Hf3Ni2Ge3 (Cmcm)

The starting structure is that of Hf3Ni2Si3 (Cmcm), with Si replaced by Ge.

Method
VASP relaxed the atoms and the lattice in PBE, with PBE PAW potentials (Ni_pv, Ge_d, Hf_pv), a 520 eV cutoff, Gaussian smearing of 0.1 eV and 7×7×2 k-points along the computed cell's own vectors. The spins are collinear and spin–orbit coupling is left out, so no moment has an orbital part. An atom's moment is the part within a sphere round it, so the atoms' moments needn't add up to the cell's.

Computing times, on virtual CPUs of a shared server
Method | k-points | Work | Runs | Total CPU time
PBE (VASP) | 7×7×2 | 1 cell of 16 atoms, relaxed | 6 | 5.6 h
A total includes any relaxation, mostly from another method's geometry, and further runs for band edges, spin states, other properties or references, whose cells and meshes can differ.

The PBE formation energy is against the pure elements, each relaxed by the same method, and has no fitted corrections. In a test on known compounds, such values lay typically 0.05 eV per atom from measured enthalpies, and over 0.18 in one case of ten. It doesn't show whether the crystal is stable against other compounds.

Results
Net spin moment of the 16-atom cell: PBE gives 0.00 μB
Formation energy: PBE gives −0.701 eV/atom
Volume: PBE gives 16.15 Å³ per atom

In PBE the state given has no atom with a moment of 0.1 μB or more, and no gap or one of under 0.1 eV. Its spins started with sizes of 1.5 μB on Ni. The crystal was first relaxed from a start with parallel spins, and two other patterns of signs were then tried at that geometry. Both ended with much the same moments as the first. An order that wasn't tried may lie lower. The relaxation kept the symmetry of the atoms and their starting spins. Any distortions of under 0.02 Å were then averaged out.

Structure
The crystal is orthorhombic, Cmcm (No. 63), with a = 3.923 Å, b = 9.942 Å, c = 13.252 Å. These and the sites are of the conventional cell, and the computed one has 16 atoms.

Element | Site | Position | Spin moment in PBE (μB)
Ni | 8f | 0, 0.7189, 0.0966 | 0.00
Ge | 4c | 0, 0.1509, 3/4 | 0.00
Ge | 8f | 0, 0.1176, 0.0408 | 0.00
Hf | 4c | 0, 0.1373, 1/4 | 0.00
Hf | 8f | 0, 0.4278, 0.1172 | 0.00